Relaxed structures: HfS2

A uniaxial stress strained a sheet of HfS2 along a shortest lattice vector. Positive strain is tensile. The atoms and the rest of the lattice relaxed, so that the only stress is the imposed one.

A sheet of HfS2, +1% uniaxial strain along a shortest lattice vector, relaxed in PBEsol (VASP):
3
Lattice="-1.8134 -3.1039 0 3.6268 0 0 0 0 15.9081" pbc="T T F"
S 0 -2.075 6.516
Hf 0 0 7.954
S 1.813 -1.029 9.392

A sheet of HfS2, +2% uniaxial strain along a shortest lattice vector, relaxed in PBEsol (VASP):
3
Lattice="-1.8313 -3.098 0 3.6627 0 0 0 0 15.9081" pbc="T T F"
S 0 -2.077 6.523
Hf 0 0 7.954
S 1.831 -1.021 9.385

A sheet of HfS2, +4% uniaxial strain along a shortest lattice vector, relaxed in PBEsol (VASP):
3
Lattice="-1.8672 -3.086 0 3.7345 0 0 0 0 15.9081" pbc="T T F"
S 0 -2.08 6.537
Hf 0 0 7.954
S 1.867 -1.006 9.371

A sheet of HfS2, +4% uniaxial strain along a shortest lattice vector, other dimensions held, relaxed in PBEsol (VASP):
3
Lattice="-1.8672 -3.1098 0 3.7345 0 0 0 0 15.9081" pbc="T T F"
S 0 -2.092 6.543
Hf 0 0 7.954
S 1.867 -1.018 9.365
